Relaxed structures: MgNi2Sb

In MgNi2Sb, one Sb atom in 8 was replaced by Ge or Pb. All runs used one cell of 32 atoms, in which the atoms and the lattice relaxed.

Ge substituting for Sb in MgNi2Sb (Fm-3m), 1 in 8, relaxed in r2SCAN (VASP):
{"group": "Fm-3m", "cell": {"a": 12.159}, "sites": [["Ge", "4b", 0, 0, 0.5], ["Mg", "8c", 0.25, 0.25, 0.25], ["Mg", "24e", 0, 0, 0.2516], ["Ni", "32f", 0.1192, 0.1192, 0.3808], ["Ni", "32f", 0.124, 0.124, 0.124], ["Sb", "4a", 0, 0, 0], ["Sb", "24d", 0, 0.25, 0.25]]}

Ge substituting for Sb in MgNi2Sb (Fm-3m), 1 in 8, relaxed in PBEsol (VASP):
{"group": "Fm-3m", "cell": {"a": 12.135}, "sites": [["Ge", "4b", 0, 0, 0.5], ["Mg", "8c", 0.25, 0.25, 0.25], ["Mg", "24e", 0, 0, 0.2515], ["Ni", "32f", 0.1195, 0.1195, 0.3805], ["Ni", "32f", 0.1241, 0.1241, 0.1241], ["Sb", "4a", 0, 0, 0], ["Sb", "24d", 0, 0.25, 0.25]]}

Pb substituting for Sb in MgNi2Sb (Fm-3m), 1 in 8, relaxed in r2SCAN (VASP):
{"group": "Fm-3m", "cell": {"a": 12.251}, "sites": [["Mg", "8c", 0.25, 0.25, 0.25], ["Mg", "24e", 0, 0, 0.2511], ["Ni", "32f", 0.1253, 0.1253, 0.1253], ["Ni", "32f", 0.129, 0.129, 0.371], ["Pb", "4b", 0, 0, 0.5], ["Sb", "4a", 0, 0, 0], ["Sb", "24d", 0, 0.25, 0.25]]}

Pb substituting for Sb in MgNi2Sb (Fm-3m), 1 in 8, relaxed in PBEsol (VASP):
{"group": "Fm-3m", "cell": {"a": 12.225}, "sites": [["Mg", "8c", 0.25, 0.25, 0.25], ["Mg", "24e", 0, 0, 0.2512], ["Ni", "32f", 0.1252, 0.1252, 0.1252], ["Ni", "32f", 0.1289, 0.1289, 0.3711], ["Pb", "4b", 0, 0, 0.5], ["Sb", "4a", 0, 0, 0], ["Sb", "24d", 0, 0.25, 0.25]]}
